Relaxed structures: ZrPt3Si4

One point defect at a time was put into ZrPt3Si4: Pt-on-Si antisite (site 4 of 4); Zr vacancy; Pt vacancy (site 1 of 3). The perfect cell has 32 atoms. Its lattice was held, and the atoms relaxed.

ZrPt3Si4 (Pm), relaxed in r2SCAN+D3(BJ):
{"group": "Pm", "cell": {"a": 5.677, "b": 3.617, "c": 6.217, "beta": 90.44}, "sites": [["Pt", "1a", 0.5002, 0, 0.2891], ["Pt", "1b", 0.4872, 0.5, 0.6922], ["Pt", "1b", 0.9997, 0.5, 0.8217], ["Si", "1a", 0.1713, 0, 0.589], ["Si", "1a", 0.6664, 0, 0.902], ["Si", "1b", 0.3524, 0.5, 0.0686], ["Si", "1b", 0.8139, 0.5, 0.4483], ["Zr", "1a", 0.0089, 0, 0.1891]]}

A neutral Pt-on-Si antisite (site 4 of 4) in ZrPt3Si4 (Pm), 32-atom cell, relaxed in r2SCAN:
32
Lattice="-5.6742 0 6.2175 5.7319 0 6.2736 5.7031 7.2923 0.0281" pbc="T T T"
Pt 2.851 1.857 1.944
Si 1.077 0.123 2.474
Si 0.94 3.687 2.703
Si -0.985 1.916 3.418
Pt 4.512 5.469 3.357
Pt 8.562 7.281 4.408
Pt -2.909 0.06 4.529
Pt 2.794 3.586 4.557
Zr 5.684 3.769 4.924
Zr 5.684 7.169 4.924
Zr 0.047 3.605 5.211
Si 7.699 5.469 5.712
Si 2.067 1.679 5.85
Si -3.636 1.968 5.822
Si 2.105 5.469 5.831
Si -1.848 0.048 6.853
Si 3.855 3.598 6.881
Si -1.824 3.802 7.007
Si 9.582 7.136 7.063
Pt 0.098 1.585 7.315
Pt 5.801 2.061 7.343
Pt 0.273 5.469 7.379
Pt 5.572 5.469 7.412
Pt 8.169 5.469 8.009
Pt 2.88 1.789 8.189
Pt 2.925 5.469 8.165
Si 1.105 3.523 8.72
Si 6.672 7.251 8.976
Si -0.956 1.73 9.663
Si 4.735 5.469 9.802
Pt 2.887 3.657 10.625
Zr 0.076 0.041 11.457

A neutral Pt-on-Si antisite (site 4 of 4) in ZrPt3Si4 (Pm), 32-atom cell, relaxed in PBE:
32
Lattice="-5.7232 0 6.248 5.7612 0 6.286 5.7422 7.3172 0.019" pbc="T T T"
Pt 2.855 1.876 1.953
Si 1.064 0.122 2.49
Si 0.936 3.7 2.707
Si -1.003 1.906 3.447
Pt 4.552 5.488 3.354
Pt 8.623 7.315 4.394
Pt -2.923 0.068 4.531
Pt 2.82 3.591 4.55
Zr 5.725 3.792 4.952
Zr 5.725 7.184 4.952
Zr 0.048 3.618 5.226
Si 7.764 5.488 5.7
Si -3.686 1.976 5.842
Si 2.112 5.488 5.825
Si 2.056 1.683 5.861
Si -1.88 0.057 6.88
Si 3.863 3.602 6.899
Si -1.821 3.817 7.046
Si 9.664 7.159 7.084
Pt 0.071 1.602 7.343
Pt 5.813 2.056 7.362
Pt 0.272 5.488 7.392
Pt 5.594 5.488 7.43
Pt 8.208 5.488 8.021
Pt 2.874 1.783 8.22
Pt 2.93 5.488 8.187
Si 1.083 3.536 8.757
Si 6.697 7.275 8.993
Si -0.984 1.753 9.713
Si 4.739 5.488 9.847
Pt 2.9 3.661 10.642
Zr 0.067 0.041 11.493

A neutral Zr vacancy in ZrPt3Si4 (Pm), 32-atom cell, relaxed in r2SCAN:
31
Lattice="-5.6742 0 6.2175 5.7319 0 6.2736 5.7031 7.2923 0.0281" pbc="T T T"
Pt 2.935 5.637 1.812
Pt 2.751 1.847 1.893
Si 0.974 0 2.646
Si 1.016 3.496 2.572
Si -0.964 1.795 3.426
Si 4.739 5.497 3.454
Si 4.466 1.785 3.619
Pt -2.883 0 4.318
Pt 2.953 0 4.411
Pt 2.831 3.736 4.507
Zr 0.044 3.62 5.098
Zr 5.747 3.672 5.126
Zr 0.103 0 5.18
Si -3.823 1.656 5.691
Si 1.88 5.636 5.719
Si 2.011 1.845 5.817
Si 7.714 5.447 5.845
Si 4.099 0 6.52
Si -1.922 0 6.832
Si -1.89 3.644 6.885
Si 3.813 3.648 6.913
Pt 0.053 5.688 7.246
Pt 5.756 1.605 7.274
Pt 0.084 1.886 7.634
Pt 5.787 5.407 7.662
Pt 2.964 1.656 8.058
Pt 2.78 5.445 8.138
Si 1.045 3.797 8.817
Si 1.107 0 8.88
Si 4.494 5.507 9.865
Pt 2.86 3.557 10.753

A neutral Zr vacancy in ZrPt3Si4 (Pm), 32-atom cell, relaxed in PBE:
31
Lattice="-5.7232 0 6.248 5.7612 0 6.286 5.7422 7.3172 0.019" pbc="T T T"
Pt 2.938 5.645 1.814
Pt 2.769 1.862 1.913
Si 0.992 3.518 2.587
Si 0.983 0 2.656
Si -0.986 1.801 3.452
Si 4.757 5.516 3.471
Si 4.52 1.816 3.645
Pt -2.907 0 4.336
Pt 2.983 0 4.389
Pt 2.849 3.754 4.48
Zr 0.051 3.6 5.143
Zr 0.098 0 5.208
Zr 5.793 3.718 5.162
Si -3.864 1.672 5.714
Si 1.878 5.646 5.733
Si 2.034 1.837 5.797
Si 7.777 5.48 5.816
Si 4.111 0 6.536
Si -1.938 0 6.879
Si -1.917 3.654 6.898
Si 3.825 3.663 6.917
Pt 5.776 1.619 7.288
Pt 0.034 5.698 7.269
Pt 0.055 1.87 7.66
Pt 5.797 5.448 7.679
Pt 2.957 1.672 8.081
Pt 2.788 5.456 8.18
Si 1.094 0 8.921
Si 1.011 3.799 8.854
Si 4.539 5.501 9.912
Pt 2.868 3.563 10.747

A neutral Pt vacancy (site 1 of 3) in ZrPt3Si4 (Pm), 32-atom cell, relaxed in r2SCAN:
31
Lattice="-5.6742 0 6.2175 5.7319 0 6.2736 5.7031 7.2923 0.0281" pbc="T T T"
Pt 2.854 5.75 1.839
Si 1.927 3.537 2.486
Si 0.799 0 2.606
Si -1.313 1.574 3.639
Si 4.423 1.72 3.582
Si 4.39 5.718 3.667
Pt 2.663 0 4.239
Zr 0.125 3.593 4.678
Pt 3.018 3.627 4.705
Zr 5.828 3.699 4.706
Zr -0.173 0 5.582
Si -2.778 0 5.687
Si 1.887 1.823 5.804
Si 7.59 5.469 5.832
Si 1.728 5.291 5.915
Si 3.689 0 6.495
Si -1.694 3.623 6.964
Si 4.009 3.67 6.992
Pt 0.167 2.193 7.687
Pt 5.87 5.1 7.715
Pt -2.645 1.468 7.848
Pt 5.84 2.18 7.841
Pt 0.137 5.112 7.813
Pt 3.058 5.824 7.876
Pt 2.883 1.543 8.085
Si 0.831 0 8.67
Si 1.956 3.756 8.731
Si 4.452 5.573 9.828
Pt 3.047 3.665 10.951
Zr 0.189 0 11.369
Si 1.757 2.001 12.161

A neutral Pt vacancy (site 1 of 3) in ZrPt3Si4 (Pm), 32-atom cell, relaxed in PBE:
31
Lattice="-5.7232 0 6.248 5.7612 0 6.286 5.7422 7.3172 0.019" pbc="T T T"
Pt 2.858 5.76 1.863
Si 1.922 3.515 2.474
Si 0.811 0 2.616
Si 4.451 1.724 3.6
Si -1.328 1.566 3.677
Si 4.414 5.752 3.696
Pt 2.679 0 4.276
Zr 0.12 3.605 4.684
Pt 3.027 3.638 4.696
Zr 5.863 3.712 4.703
Zr -0.185 0 5.628
Si -2.806 0 5.669
Si 1.885 1.83 5.826
Si 7.627 5.487 5.845
Si 1.73 5.303 5.931
Si 3.76 0 6.568
Si -1.723 3.637 6.971
Si 4.02 3.681 6.99
Pt 0.159 2.215 7.713
Pt 5.901 5.102 7.732
Pt 5.841 2.163 7.834
Pt 0.099 5.154 7.815
Pt -2.65 1.458 7.863
Pt 3.092 5.859 7.882
Pt 2.877 1.557 8.13
Si 0.814 0 8.71
Si 1.941 3.802 8.741
Si 4.47 5.594 9.867
Pt 3.046 3.679 10.963
Zr 0.18 0 11.419
Si 1.749 2.014 12.198

A neutral Pt vacancy (site 1 of 3) in ZrPt3Si4 (Pm), 32-atom cell, relaxed in r2SCAN+D3(BJ):
31
Lattice="-5.6542 0 6.1942 5.6996 0 6.2392 5.6769 7.2331 0.0225" pbc="T T T"
Pt 2.83 5.711 1.844
Si 1.912 3.494 2.463
Si 0.794 0 2.598
Si -1.312 1.543 3.637
Si 4.411 1.7 3.56
Si 4.365 5.69 3.66
Pt 2.65 0 4.226
Zr 0.122 3.558 4.648
Pt 3.001 3.596 4.669
Zr 5.799 3.675 4.67
Si -2.768 0 5.634
Zr -0.176 0 5.577
Si 1.876 1.809 5.78
Si 7.553 5.425 5.803
Si 1.715 5.244 5.884
Si 3.69 0 6.482
Si -1.703 3.598 6.926
Si 3.973 3.635 6.949
Pt 0.157 2.184 7.653
Pt 5.834 5.049 7.675
Pt -2.634 1.442 7.807
Pt 5.791 2.146 7.786
Pt 0.114 5.087 7.764
Pt 3.043 5.791 7.829
Pt 2.853 1.522 8.061
Si 0.811 0 8.644
Si 1.935 3.739 8.68
Si 4.434 5.534 9.776
Pt 3.023 3.637 10.886
Zr 0.182 0 11.325
Si 1.738 1.989 12.1
